Orthorhombic Li4CuAgAu2O4 from first principles

Li4CuAgAu2O4 was derived from Li2AgAuO2 (Fmmm; itself made from CsAgO by substitution) by replacing 50% of the Ag by Cu in an ordered pattern.

Method
PBEsol: plane-wave DFT (VASP), gave the structure
PBE0: hybrid DFT (VASP), at the PBEsol geometry
SevenNet-0: machine-learned potential, relaxed for itself
r2SCAN+D3(BJ): meta-GGA DFT (GPAW), at the PBEsol geometry

Computing times, on virtual CPUs of a shared server
Method | k-points | One run
PBEsol (VASP) | 7×7×7 | not given
r2SCAN+D3(BJ) (GPAW) | 7×7×7 | 22 min on 8 CPUs
PBE0 (VASP) | 4×4×4 | not given
SevenNet-0 | n/a | under 1 s on 1 CPU
One run is the wall time to compute the 12-atom cell from scratch, at fixed geometry with those k-points, plus any analysis of its bands, orbitals and charges, which differs between methods.

The PBE0 k-mesh misses a band edge, which was reached by a step of 0.11 eV along the PBEsol bands. In PBEsol, the conduction edge lies off the points of symmetry and was only roughly located, which at times puts the electron mass 10% or more off.

Properties
Property | Method and value
Band gap (eV) | PBEsol gives 1.31, PBE0 gives 2.88, r2SCAN+D3(BJ) gives 1.53
Formation energy (eV/atom) | PBEsol gives −1.081, SevenNet-0 gives −1.065
Volume per atom (Å³) | PBEsol gives 12.64, SevenNet-0 gives 13.14
Bulk modulus (GPa) | SevenNet-0 gives 61
Harmonic-mean electron mass (m_e) | PBEsol gives 0.444

In PBEsol the gap is indirect; the conduction edge is mainly O p and Au p.

Stability
At 0 K, SevenNet-0 finds no imaginary vibration in a supercell of 24 atoms. Its PBEsol energy of mixing from Li2AgAuO2 and Li2CuAuO2 in the Fmmm structure is +8 meV/atom.

Structure
data_Li4CuAgAu2O4
_symmetry_space_group_name_H-M 'Fmm2'
_symmetry_Int_Tables_number 42
_cell_length_a 3.846
_cell_length_b 12.574
_cell_length_c 12.545
_cell_angle_alpha 90
_cell_angle_beta 90
_cell_angle_gamma 90
loop_
_atom_site_label
_atom_site_fract_x
_atom_site_fract_y
_atom_site_fract_z
Li1 0 0.3212 0.1754
Li2 0 0.1755 0.3225
O1 0 0.3517 0.3374
O2 0 0.1643 0.1617
Cu1 0 0 0.8354
Ag1 0 0 0.1713
Au1 0 0.3427 0.4995

Li has 4 O at 1.94 to 2.22 Å.